Computed properties of Sn4Si3Ge (Cm)

This crystal was derived from SnGe (Imm2; itself made from Ge by substitution) by replacing 75% of the Ge by Si in an ordered pattern.

How was it computed?
Structure relaxed by PBE in the program VASP. Also run on that structure: the hybrid HSE06 (PySCF). Relaxed separately: the machine-learned potential PET-OMat-S.

Computing times, on virtual CPUs of a shared server
Method | k-points | One run
PBE (VASP) | 6×6×6 | not given
HSE06 (PySCF) | 3×3×3 | 39 min on 1 CPU
PET-OMat-S | n/a | under 1 s on 1 CPU
One run is the wall time to compute the 8-atom cell from scratch, at fixed geometry with those k-points, plus any analysis of its bands, orbitals and charges, which differs between methods.

Where are the atoms?
The crystal is monoclinic (Cm). Its primitive cell in extended XYZ format, in Å:
8
Lattice="-4.3106 0 0 0 -0.0062 -7.4366 2.1553 -7.0545 -3.7242" pbc="T T T"
Ge 0 -5.811 -4.808
Si -2.155 -1.284 -1.084
Si 0 -4.809 -2.574
Si -2.155 -2.232 -6.323
Sn 0 -2.169 -2.367
Sn -2.155 -5.66 -8.826
Sn 0 -1.401 -5.107
Sn -2.155 -4.871 -6.118

What does the calculation predict?
Method | Band gap (eV) | Formation energy (eV/atom) | Volume per atom (Å³) | Bulk modulus (GPa)
PBE | 0.00 | 0.132 | 28.26 | n/a
HSE06 | 0.23 | n/a | n/a | n/a
PET-OMat-S | n/a | 0.122 | 28.35 | 50

It has no band gap in PBE.

What is known of its stability?
At 0 K, local-orbital PBE in the program CP2K finds no imaginary vibration at the zone centre. In PBE it is unstable against its elements.